Relaxed structures: MnRhSb

Films of MnRhSb with (110) faces were cut to different thicknesses. Each has the bulk's composition, and bare surfaces. The in-plane lattice was held at the bulk's, and all atoms relaxed.

MnRhSb (F-43m), spin-polarized, relaxed in r2SCAN:
{"group": "F-43m", "cell": {"a": 6.101}, "sites": [["Mn", "4a", 0, 0, 0], ["Rh", "4c", 0.25, 0.25, 0.25], ["Sb", "4b", 0, 0, 0.5]]}

The (110) surface of MnRhSb (F-43m), 4.2 Å film, spin-polarized, relaxed in r2SCAN:
6
Lattice="6.1013 0 0 0 4.3143 0 0 0 15.1235" pbc="T T F"
Sb 6.044 2.157 6.405
Mn 3.096 2.157 6.545
Rh 4.589 0 6.679
Rh 1.538 2.157 8.445
Mn 0.045 0 8.578
Sb 2.993 0 8.719

The (110) surface of MnRhSb (F-43m), 4.2 Å film, spin-polarized, relaxed in PBEsol:
6
Lattice="6.0058 0 0 0 4.2468 0 0 0 15.1235" pbc="T T F"
Sb 5.975 2.123 6.35
Mn 3.055 2.123 6.626
Rh 4.483 0 6.672
Mn 0.052 0 8.498
Rh 1.48 2.123 8.451
Sb 2.972 0 8.773

The (110) surface of MnRhSb (F-43m), 6.4 Å film, spin-polarized, relaxed in r2SCAN:
9
Lattice="6.1013 0 0 0 4.3143 0 0 0 17.2471" pbc="T T F"
Sb 6.072 2.157 6.423
Rh 4.614 0 6.563
Mn 3.091 2.157 6.56
Sb 3.026 0 8.624
Mn 6.068 0 8.624
Rh 1.485 2.157 8.624
Rh 4.614 0 10.684
Mn 3.091 2.157 10.687
Sb 6.072 2.157 10.824

The (110) surface of MnRhSb (F-43m), 6.4 Å film, spin-polarized, relaxed in PBEsol:
9
Lattice="6.0058 0 0 0 4.2468 0 0 0 17.2471" pbc="T T F"
Sb 0.018 2.123 6.399
Rh 4.518 0 6.587
Mn 3.047 2.123 6.591
Sb 2.952 0 8.624
Mn 5.951 0 8.624
Rh 1.455 2.123 8.624
Rh 4.518 0 10.66
Mn 3.047 2.123 10.656
Sb 0.018 2.123 10.848

The (110) surface of MnRhSb (F-43m), 8.5 Å film, spin-polarized, relaxed in r2SCAN:
12
Lattice="6.1013 0 0 0 4.3143 0 0 0 19.3706" pbc="T T F"
Sb 6.067 2.157 6.394
Mn 3.106 2.157 6.53
Rh 4.624 0 6.569
Rh 1.491 2.157 8.546
Sb 3.044 0 8.63
Mn 6.074 0 8.639
Mn 3.023 2.157 10.732
Sb 6.094 2.157 10.741
Rh 4.542 0 10.824
Mn 0.055 0 12.841
Rh 1.573 2.157 12.801
Sb 3.016 0 12.977

The (110) surface of MnRhSb (F-43m), 8.5 Å film, spin-polarized, relaxed in PBEsol:
12
Lattice="6.0058 0 0 0 4.2468 0 0 0 19.3706" pbc="T T F"
Sb 0.012 2.123 6.381
Rh 4.536 0 6.596
Mn 3.064 2.123 6.591
Sb 2.976 0 8.646
Mn 5.97 0 8.619
Rh 1.459 2.123 8.583
Sb 5.979 2.123 10.725
Rh 4.462 0 10.788
Mn 2.967 2.123 10.752
Mn 0.061 0 12.779
Rh 1.533 2.123 12.774
Sb 3.015 0 12.99

The (110) surface of MnRhSb (F-43m), 10.6 Å film, spin-polarized, relaxed in r2SCAN:
15
Lattice="6.1013 0 0 0 4.3143 0 0 0 21.4941" pbc="T T F"
Sb 6.071 2.157 6.395
Rh 4.622 0 6.546
Mn 3.101 2.157 6.513
Sb 3.041 0 8.608
Mn 6.083 0 8.607
Rh 1.511 2.157 8.554
Rh 4.552 0 10.747
Sb 0 2.157 10.747
Mn 3.026 2.157 10.747
Sb 3.041 0 12.886
Mn 6.083 0 12.888
Rh 1.511 2.157 12.94
Rh 4.622 0 14.948
Mn 3.101 2.157 14.981
Sb 6.071 2.157 15.099

The (110) surface of MnRhSb (F-43m), 10.6 Å film, spin-polarized, relaxed in PBEsol:
15
Lattice="6.0058 0 0 0 4.2468 0 0 0 21.4941" pbc="T T F"
Sb 0.02 2.123 6.392
Rh 4.543 0 6.602
Mn 3.066 2.123 6.593
Sb 2.972 0 8.642
Mn 5.98 0 8.617
Rh 1.469 2.123 8.6
Rh 4.478 0 10.747
Mn 2.977 2.123 10.747
Sb 5.993 2.123 10.747
Sb 2.972 0 12.852
Mn 5.98 0 12.877
Rh 1.469 2.123 12.894
Rh 4.543 0 14.892
Mn 3.066 2.123 14.901
Sb 0.02 2.123 15.102
